Relaxed structures: Cs2LiIrC6N6

In Cs2LiIrC6N6, one Cs atom in 4 was replaced by K or Rb. All runs used one cell of 32 atoms, in which the atoms and the lattice relaxed.

K substituting for Cs in Cs2LiIrC6N6 (Fm-3m), 1 in 4, relaxed in PBEsol (VASP):
{"group": "P-4m2", "cell": {"a": 7.547, "c": 10.674}, "sites": [["C", "2g", 0, 0.5, 0.0627], ["C", "2g", 0, 0.5, 0.4374], ["C", "8l", 0.1877, 0.3129, 0.2495], ["Cs", "1a", 0, 0, 0], ["Cs", "1c", 0.5, 0.5, 0.5], ["Cs", "1d", 0, 0, 0.5], ["Ir", "2g", 0, 0.5, 0.2499], ["K", "1b", 0.5, 0.5, 0], ["Li", "2g", 0, 0.5, 0.7508], ["N", "2g", 0, 0.5, 0.5473], ["N", "2g", 0, 0.5, 0.9528], ["N", "8l", 0.2033, 0.2978, 0.7511]]}

Rb substituting for Cs in Cs2LiIrC6N6 (Fm-3m), 1 in 4, relaxed in PBEsol (VASP):
{"group": "P-4m2", "cell": {"a": 7.55, "c": 10.679}, "sites": [["C", "2g", 0, 0.5, 0.0627], ["C", "2g", 0, 0.5, 0.4373], ["C", "8l", 0.1875, 0.3129, 0.2496], ["Cs", "1a", 0, 0, 0], ["Cs", "1c", 0.5, 0.5, 0.5], ["Cs", "1d", 0, 0, 0.5], ["Ir", "2g", 0, 0.5, 0.2499], ["Li", "2g", 0, 0.5, 0.7506], ["N", "2g", 0, 0.5, 0.5471], ["N", "2g", 0, 0.5, 0.9529], ["N", "8l", 0.2032, 0.2975, 0.7507], ["Rb", "1b", 0.5, 0.5, 0]]}
